Relaxed structures: VSn2S3Se3

A uniaxial stress strained VSn2S3Se3 along [1-100]. Positive strain is tensile. The atoms and the rest of the lattice relaxed, so that the only stress is the imposed one.

VSn2S3Se3 (P3m1), spin-polarized, unstable to distortion according to a learned potential, relaxed in PBE+D3(BJ) (VASP):
{"group": "P3m1", "cell": {"a": 3.618, "c": 17.462}, "sites": [["S", "1b", "1/3", "2/3", 0.4149], ["S", "1c", "2/3", "1/3", 0.2435], ["S", "1c", "2/3", "1/3", 0.5783], ["Se", "1b", "1/3", "2/3", 0.0861], ["Se", "1b", "1/3", "2/3", 0.7596], ["Se", "1c", "2/3", "1/3", 0.9205], ["Sn", "1a", 0, 0, 0.3293], ["Sn", "1a", 0, 0, 0.6643], ["V", "1a", 0, 0, 0.0034]]}

VSn2S3Se3 (P3m1), -1.2% uniaxial strain along [1-100], spin-polarized, relaxed in PBE+D3(BJ) (VASP):
{"group": "Cm", "cell": {"a": 6.191, "b": 3.629, "c": 17.546, "beta": 90.24}, "sites": [["S", "2a", 0.1665, 0.5, 0.4217], ["S", "2a", 0.1669, 0.5, 0.7562], ["S", "2a", 0.3329, 0, 0.585], ["Se", "2a", 0.1673, 0.5, 0.0796], ["Se", "2a", 0.3332, 0, 0.2407], ["Se", "2a", 0.3334, 0, 0.9139], ["Sn", "2a", 0.4997, 0.5, 0.3358], ["Sn", "2a", 0.4999, 0.5, 0.6705], ["V", "2a", 0.0003, 0, 0.9966]]}

VSn2S3Se3 (P3m1), -2.4% uniaxial strain along [1-100], spin-polarized, relaxed in PBE+D3(BJ) (VASP):
{"group": "Cm", "cell": {"a": 6.116, "b": 3.642, "c": 17.613, "beta": 90.53}, "sites": [["S", "2a", 0.1664, 0.5, 0.4218], ["S", "2a", 0.1671, 0.5, 0.7561], ["S", "2a", 0.3323, 0, 0.5849], ["Se", "2a", 0.1679, 0.5, 0.0797], ["Se", "2a", 0.3332, 0, 0.2408], ["Se", "2a", 0.3333, 0, 0.9138], ["Sn", "2a", 0.4995, 0.5, 0.3359], ["Sn", "2a", 0.4997, 0.5, 0.6704], ["V", "2a", 0.0006, 0, 0.9966]]}

VSn2S3Se3 (P3m1), -3.6% uniaxial strain along [1-100], spin-polarized, relaxed in PBE+D3(BJ) (VASP):
{"group": "Cm", "cell": {"a": 6.041, "b": 3.658, "c": 17.668, "beta": 90.9}, "sites": [["S", "2a", 0.1664, 0.5, 0.4219], ["S", "2a", 0.1672, 0.5, 0.756], ["S", "2a", 0.3314, 0, 0.5848], ["Se", "2a", 0.169, 0.5, 0.0797], ["Se", "2a", 0.3331, 0, 0.2409], ["Se", "2a", 0.3332, 0, 0.9137], ["Sn", "2a", 0.4992, 0.5, 0.3361], ["Sn", "2a", 0.4994, 0.5, 0.6703], ["V", "2a", 0.001, 0, 0.9966]]}

VSn2S3Se3 (P3m1), -3.6% uniaxial strain along [1-100], other dimensions held, spin-polarized, relaxed in PBE+D3(BJ) (VASP):
{"group": "Cm", "cell": {"a": 6.041, "b": 3.618, "c": 17.462, "beta": 90.0}, "sites": [["S", "2a", 0.1634, 0.5, 0.5765], ["S", "2a", 0.1655, 0.5, 0.243], ["S", "2a", 0.3354, 0, "5/12"], ["Se", "2a", 0.1652, 0.5, 0.9192], ["Se", "2a", 0.3353, 0, 0.76], ["Se", "2a", 0.3355, 0, 0.0876], ["Sn", "2a", 0.0004, 0, 0.3299], ["Sn", "2a", 0.4989, 0.5, 0.6636], ["V", "2a", 0.0004, 0, 0.0035]]}
